Relaxed structures: Pb4Sn3S5Se2

One point defect at a time was put into Pb4Sn3S5Se2: Pb-on-Sn antisite (site 1 of 3); Pb-on-Sn antisite (site 3 of 3). The perfect cell has 42 atoms. Its lattice was held, and the atoms relaxed.

A neutral Pb-on-Sn antisite (site 1 of 3) in Pb4Sn3S5Se2 (Cm), 42-atom cell, relaxed in r2SCAN:
42
Lattice="6.3247 3.6516 0.0009 0.0009 -7.3047 -0.0005 -2.1109 -1.2188 -24.0952" pbc="T T T"
Sn -0.006 -4.878 -23.854
Sn 2.098 -1.22 -23.853
Pb 4.206 2.428 -23.876
S 0.083 -2.473 -22.298
S 4.226 -2.345 -22.297
S 2.01 1.16 -22.304
Sn 2.075 -3.639 -20.581
Sn 0.014 0.008 -20.592
Sn 4.212 -0.037 -20.58
S -0.004 -4.86 -19.089
S 2.115 -1.226 -19.089
S 4.211 2.431 -18.976
Pb 4.215 -2.465 -17.226
Pb -0.026 -2.422 -17.226
Pb 2.13 1.23 -17.225
S 2.136 -3.672 -15.591
S -0.028 -0.016 -15.584
S 4.213 0.033 -15.591
Sn 0.004 -4.87 -13.872
Sn 2.11 -1.215 -13.872
Sn 4.22 2.436 -13.918
Se 0.016 -2.442 -12.22
Se 4.219 -2.418 -12.219
Se 2.092 1.208 -12.22
Pb 2.111 -3.651 -10.275
Pb 0 0 -10.275
Pb 4.219 0.001 -10.275
S 0.001 -4.867 -8.652
S 2.111 -1.219 -8.652
S 4.214 2.433 -8.638
Pb -0.001 -2.438 -6.839
Pb 4.214 -2.435 -6.839
Pb 2.115 1.221 -6.838
S 2.11 -3.652 -5.211
S -0.001 0 -5.197
S 4.218 0 -5.21
Pb -0.002 -4.877 -3.401
Pb 2.101 -1.217 -3.4
Pb 4.222 2.438 -3.4
Se 0 -2.437 -1.628
Se 4.215 -2.435 -1.628
Se 2.109 1.218 -1.617

A neutral Pb-on-Sn antisite (site 1 of 3) in Pb4Sn3S5Se2 (Cm), 42-atom cell, relaxed in PBEsol:
42
Lattice="6.245 3.6056 0.0021 0.0031 -7.2164 -0.001 -2.0876 -1.2053 -23.7899" pbc="T T T"
Sn -0.007 -4.816 -23.587
Sn 2.073 -1.209 -23.586
Pb 4.154 2.398 -23.587
S 0.036 -2.433 -21.96
S 4.159 -2.364 -21.959
S 2.032 1.173 -21.958
Sn 2.078 -3.614 -20.358
Sn -0.009 -0.005 -20.359
Sn 4.157 -0.005 -20.357
S -0.001 -4.812 -18.776
S 2.08 -1.206 -18.775
S 4.159 2.401 -18.753
Pb -0.004 -2.406 -17.057
Pb 4.163 -2.411 -17.056
Pb 2.081 1.201 -17.056
S 2.082 -3.611 -15.355
S -0.004 -0.003 -15.355
S 4.162 -0.002 -15.354
Sn 0.003 -4.811 -13.761
Sn 2.083 -1.203 -13.76
Sn 4.164 2.404 -13.759
Se 0 -2.406 -12.038
Se 4.164 -2.407 -12.037
Se 2.08 1.201 -12.037
Pb 2.083 -3.609 -10.189
Pb -0.001 0 -10.188
Pb 4.164 -0.002 -10.188
S 0 -4.812 -8.498
S 2.08 -1.205 -8.497
S 4.162 2.403 -8.495
Pb -0.001 -2.41 -6.794
Pb 4.161 -2.407 -6.793
Pb 2.083 1.203 -6.793
S 2.082 -3.61 -5.093
S -0.001 0 -5.108
S 4.163 -0.003 -5.092
Pb -0.001 -4.824 -3.401
Pb 2.07 -1.2 -3.4
Pb 4.171 2.408 -3.399
Se -0.001 -2.441 -1.56
Se 4.133 -2.391 -1.559
Se 2.11 1.218 -1.559

A neutral Pb-on-Sn antisite (site 1 of 3) in Pb4Sn3S5Se2 (Cm), 42-atom cell, relaxed in HSE06:
42
Lattice="6.3146 3.6457 -0.0006 0.0026 -7.2959 0.0003 -2.1031 -1.2143 -24.106" pbc="T T T"
Sn 0.001 -4.871 -23.858
Sn 2.099 -1.214 -23.859
Pb 4.204 2.427 -23.895
S 0.086 -2.465 -22.318
S 4.226 -2.343 -22.319
S 2.009 1.16 -22.329
Sn 2.077 -3.627 -20.583
Sn 0.021 0.012 -20.598
Sn 4.214 -0.038 -20.583
S -0.001 -4.85 -19.103
S 2.117 -1.226 -19.104
S 4.207 2.429 -18.987
Pb 4.213 -2.465 -17.224
Pb -0.026 -2.415 -17.224
Pb 2.135 1.233 -17.223
S 2.139 -3.669 -15.606
S -0.028 -0.016 -15.596
S 4.209 0.036 -15.607
Sn 0.007 -4.864 -13.866
Sn 2.109 -1.212 -13.866
Sn 4.216 2.434 -13.92
Se 0.019 -2.438 -12.225
Se 4.216 -2.415 -12.225
Se 2.088 1.206 -12.227
Pb 2.11 -3.646 -10.269
Pb 0.002 0.001 -10.269
Pb 4.215 0 -10.269
S 0.003 -4.86 -8.663
S 2.11 -1.217 -8.663
S 4.208 2.429 -8.649
Pb 0 -2.435 -6.834
Pb 4.209 -2.433 -6.835
Pb 2.114 1.22 -6.834
S 2.108 -3.647 -5.224
S -0.001 0 -5.206
S 4.213 -0.001 -5.225
Pb -0.001 -4.871 -3.397
Pb 2.098 -1.216 -3.398
Pb 4.217 2.435 -3.398
Se 0 -2.43 -1.643
Se 4.213 -2.435 -1.643
Se 2.103 1.214 -1.63

A neutral Pb-on-Sn antisite (site 3 of 3) in Pb4Sn3S5Se2 (Cm), 42-atom cell, relaxed in r2SCAN:
42
Lattice="6.3247 3.6516 0.0009 0.0009 -7.3047 -0.0005 -2.1109 -1.2188 -24.0952" pbc="T T T"
Sn -0.009 -4.866 -23.922
Sn 2.107 -1.228 -23.921
Sn 4.203 2.427 -23.921
S -0.001 -2.49 -22.303
S 4.168 -2.409 -22.302
S 2.153 1.243 -22.299
Sn 2.101 -3.658 -20.641
Pb -0.006 -0.004 -20.646
Sn 4.208 -0.004 -20.641
S 0.002 -4.839 -18.995
S 2.135 -1.232 -18.995
S 4.188 2.418 -18.992
Pb -0.001 -2.434 -17.265
Pb 4.217 -2.437 -17.264
Pb 2.105 1.216 -17.264
S 2.109 -3.652 -15.543
S -0.002 -0.001 -15.527
S 4.217 0 -15.543
Sn 0.003 -4.871 -13.921
Sn 2.109 -1.215 -13.921
Sn 4.22 2.436 -13.922
Se 0.002 -2.434 -12.177
Se 4.218 -2.435 -12.177
Se 2.108 1.217 -12.178
Pb 2.109 -3.652 -10.314
Pb 0.001 0 -10.314
Pb 4.217 0 -10.314
S -0.002 -4.868 -8.598
S 2.109 -1.221 -8.598
S 4.219 2.436 -8.597
Pb -0.001 -2.435 -6.875
Pb 4.216 -2.436 -6.875
Pb 2.107 1.217 -6.875
S 2.109 -3.657 -5.154
S 0.004 0.002 -5.154
S 4.213 0.002 -5.154
Pb 0.005 -4.875 -3.436
Pb 2.106 -1.211 -3.436
Pb 4.207 2.429 -3.435
Se 0 -2.436 -1.562
Se 4.216 -2.436 -1.562
Se 2.107 1.217 -1.595

A neutral Pb-on-Sn antisite (site 3 of 3) in Pb4Sn3S5Se2 (Cm), 42-atom cell, relaxed in PBEsol:
42
Lattice="6.245 3.6056 0.0021 0.0031 -7.2164 -0.001 -2.0876 -1.2053 -23.7899" pbc="T T T"
Sn -0.008 -4.82 -23.61
Sn 2.07 -1.208 -23.609
Sn 4.157 2.4 -23.608
S -0.005 -2.454 -22.015
S 4.12 -2.388 -22.014
S 2.115 1.221 -22.013
Sn 2.076 -3.614 -20.381
Pb -0.007 -0.004 -20.384
Sn 4.157 -0.006 -20.38
S -0.001 -4.774 -18.758
S 2.113 -1.225 -18.756
S 4.125 2.382 -18.755
Pb -0.001 -2.4 -17.049
Pb 4.169 -2.412 -17.048
Pb 2.072 1.196 -17.048
S 2.081 -3.61 -15.35
S -0.004 -0.002 -15.333
S 4.162 -0.003 -15.349
Sn 0.003 -4.81 -13.753
Sn 2.084 -1.204 -13.752
Sn 4.163 2.403 -13.752
Se 0 -2.406 -12.028
Se 4.164 -2.407 -12.027
Se 2.08 1.201 -12.027
Pb 2.083 -3.61 -10.182
Pb -0.001 -0.001 -10.182
Pb 4.163 -0.002 -10.181
S 0 -4.812 -8.488
S 2.081 -1.205 -8.487
S 4.162 2.403 -8.486
Pb -0.001 -2.407 -6.787
Pb 4.163 -2.408 -6.786
Pb 2.08 1.201 -6.787
S 2.082 -3.611 -5.088
S 0 0 -5.089
S 4.162 -0.002 -5.087
Pb 0 -4.813 -3.393
Pb 2.08 -1.204 -3.392
Pb 4.16 2.402 -3.391
Se 2.08 1.201 -1.559
Se -0.001 -2.407 -1.541
Se 4.163 -2.408 -1.54

A neutral Pb-on-Sn antisite (site 3 of 3) in Pb4Sn3S5Se2 (Cm), 42-atom cell, relaxed in HSE06:
42
Lattice="6.3146 3.6457 -0.0006 0.0026 -7.2959 0.0003 -2.1031 -1.2143 -24.106" pbc="T T T"
Sn -0.012 -4.854 -23.938
Sn 2.108 -1.233 -23.938
Sn 4.191 2.42 -23.94
S 0.009 -2.488 -22.316
S 4.167 -2.398 -22.316
S 2.158 1.246 -22.307
Sn 2.095 -3.658 -20.654
Pb -0.007 -0.004 -20.651
Sn 4.197 -0.007 -20.655
S 0.011 -4.84 -18.999
S 2.131 -1.221 -18.999
S 4.194 2.421 -18.993
Pb 0 -2.433 -17.271
Pb 4.21 -2.434 -17.272
Pb 2.105 1.215 -17.272
S 2.113 -3.645 -15.546
S 0.002 0.001 -15.536
S 4.217 0.002 -15.547
Sn 0.005 -4.865 -13.925
Sn 2.107 -1.213 -13.925
Sn 4.214 2.433 -13.927
Se 0.007 -2.429 -12.174
Se 4.217 -2.43 -12.174
Se 2.109 1.217 -12.177
Pb 2.109 -3.647 -10.317
Pb 0.003 0.002 -10.318
Pb 4.213 0 -10.317
S 0.001 -4.858 -8.6
S 2.11 -1.22 -8.6
S 4.218 2.435 -8.599
Pb 0.001 -2.432 -6.881
Pb 4.212 -2.433 -6.881
Pb 2.106 1.216 -6.879
S 2.111 -3.655 -5.159
S 0.01 0.006 -5.157
S 4.208 0.005 -5.159
Pb 0.01 -4.872 -3.443
Pb 2.102 -1.206 -3.443
Pb 4.196 2.422 -3.445
Se 0.003 -2.431 -1.568
Se 4.214 -2.432 -1.568
Se 2.105 1.215 -1.609
